Relaxed structures: ReSi

In ReSi, every Re atom was replaced by Tc or Ru. Each began in the structure of ReSi, and the atoms and the lattice relaxed within its symmetry.

ReSi (P213), relaxed in PBEsol (VASP):
{"group": "P2_13", "cell": {"a": 4.764}, "sites": [["Re", "4a", 0.1354, 0.1354, 0.1354], ["Si", "4a", 0.1552, 0.3448, 0.6552]]}

ReSi (P213), relaxed in LDA (GPAW):
{"group": "P2_13", "cell": {"a": 4.734}, "sites": [["Re", "4a", 0.1351, 0.1351, 0.1351], ["Si", "4a", 0.1555, 0.3445, 0.6555]]}
